Relaxed structures: Ge2As2Te5

One point defect at a time was put into Ge2As2Te5: Ge vacancy; Te-on-As antisite. The perfect cell has 36 atoms. Its lattice was held, and the atoms relaxed.

A neutral Te-on-As antisite in Ge2As2Te5 (P-3m1), 36-atom cell, relaxed in rev-vdW-DF2 (VASP):
{"group": "P3m1", "cell": {"a": 8.298, "c": 16.68}, "sites": [["As", "1a", 0, 0, 0.1802], ["As", "3d", 0.0008, 0.5004, 0.822], ["As", "3d", 0.5013, 0.0026, 0.1774], ["Ge", "1b", "1/3", "2/3", 0.3917], ["Ge", "1c", "2/3", "1/3", 0.5991], ["Ge", "3d", 0.167, 0.3339, 0.6049], ["Ge", "3d", 0.3322, 0.1661, 0.3914], ["Te", "1a", 0, 0, 0.5012], ["Te", "1a", 0, 0, 0.8203], ["Te", "1b", "1/3", "2/3", 0.0844], ["Te", "1b", "1/3", "2/3", 0.711], ["Te", "1c", "2/3", "1/3", 0.2918], ["Te", "1c", "2/3", "1/3", 0.9167], ["Te", "3d", 0.0029, 0.5015, 0.5], ["Te", "3d", 0.1664, 0.3328, 0.2909], ["Te", "3d", 0.177, 0.3541, 0.9215], ["Te", "3d", 0.3345, 0.1673, 0.0854], ["Te", "3d", 0.3446, 0.1723, 0.7077]]}
